Tetragonal MoCoNi from first principles

MoCoNi was modelled from FeCoNi (Fmm2; itself made from Fe by substitution) by replacing Fe by Mo.

Method
The geometry is from PBE (VASP, 500 eV cutoff) under symmetry constraints. Single-point runs followed with all-electron LDA (FLEUR). Values from the machine-learned potential MACE-MPA-0 follow a separate relaxation.

Computing times, on virtual CPUs of a shared server
Method | k-points | One run
PBE (VASP) | 16×16×16 | not given
LDA (FLEUR) | 16×16×16 | 8.3 min on 4 CPUs
MACE-MPA-0 | n/a | under 1 s on 1 CPU
One run is the wall time to compute the 3-atom cell from scratch, at fixed geometry with those k-points, plus any analysis of its bands, orbitals and charges, which differs between methods.

The density of states is a broadened average over interpolated bands, and can be 20% or more from the value at the Fermi level itself. The Fermi velocity is from interpolated bands, which at times puts it 10 to 20% too low. Bulk MoCoNi was computed with parallel spins. At its relaxed geometry under PBE, the lower of two antiparallel starts ends within 15 meV per magnetic atom, so the true order is left open.

Properties
Property | PBE | MACE-MPA-0 | LDA
Formation energy (eV/atom) | 0.060 | 0.076 | n/a
Spin moment per atom (μB) | 0.39 | n/a | 0.26
Volume per atom (Å³) | 12.39 | 12.50 | n/a
Bulk modulus (GPa) | n/a | 184 | n/a
Density of states at E_F (states/eV per atom) | 1.10 | n/a | 1.27
Mean Fermi velocity (10⁵ m/s) | 3.2 | n/a | 2.8

It has no band gap in PBE, and the states at the Fermi level are mainly Co d and Ni d. The force field EAM has no result, as it relaxes the crystal to another structure.

Stability
At 0 K, MACE-MPA-0 finds no imaginary vibration in a supercell of 48 atoms. In PBE it is unstable against its elements.

Structure
data_MoCoNi
_symmetry_space_group_name_H-M 'I4mm'
_symmetry_Int_Tables_number 107
_cell_length_a 2.627
_cell_length_b 2.627
_cell_length_c 10.774
_cell_angle_alpha 90
_cell_angle_beta 90
_cell_angle_gamma 90
loop_
_atom_site_label
_atom_site_fract_x
_atom_site_fract_y
_atom_site_fract_z
Mo1 0 0 0.3357
Co1 0 0 0.0048
Ni1 0 0 0.6594